Crystal record: PdGa2 (I4/mcm)

PdGa2 was modelled from AuTl2 (I4/mcm) by replacing Tl by Ga, then replacing Au by Pd.

PBE: plane-wave DFT (GPAW), gave the structure
PET-MAD-S 1.6: machine-learned potential, relaxed for itself
PBEsol: plane-wave DFT (VASP), relaxed for itself

Computing times, on virtual CPUs of a shared server
Method | k-points | One run
PBE (GPAW) | 9×9×9 | 2.7 min on 2 CPUs
PBEsol (VASP) | 9×9×9 | not given
r2SCAN (VASP) | 9×9×9 | not given
PET-MAD-S 1.6 | n/a | under 1 s on 1 CPU
One run is the wall time to compute the 6-atom cell from scratch, at fixed geometry with those k-points, plus any analysis of its bands, orbitals and charges, which differs between methods.

The density of states is a broadened average over interpolated bands, and can be 20% or more from the value at the Fermi level itself.

Property | Method and value
Formation energy (eV/atom) | PBE gives −0.436, PET-MAD-S 1.6 gives −0.402, PBEsol gives −0.439
Volume per atom (Å³) | PBE gives 16.90, PET-MAD-S 1.6 gives 16.14, PBEsol gives 16.09
Bulk modulus (GPa) | PET-MAD-S 1.6 gives 103
Density of states at E_F (states/eV per atom) | PBE gives 0.40, PBEsol gives 0.40
Highest phonon at Γ (cm⁻¹) | PBE gives 233, PET-MAD-S 1.6 gives 254

It has no band gap in PBE, and the states at the Fermi level are mainly Pd d and Ga p.

At 0 K, PBE finds no imaginary vibration at the zone centre.

The crystal is tetragonal (I4/mcm). Its primitive cell in POSCAR format:
PdGa2
1.0
-3.0303 3.0303 2.761
3.0303 -3.0303 2.761
3.0303 3.0303 -2.761
Pd Ga
2 4
Direct
0.25 0.25 0
0.75 0.75 0
0.6565 0.1565 0.8131
0.1565 0.3435 0.5
0.8435 0.6565 0.5
0.3435 0.8435 0.1869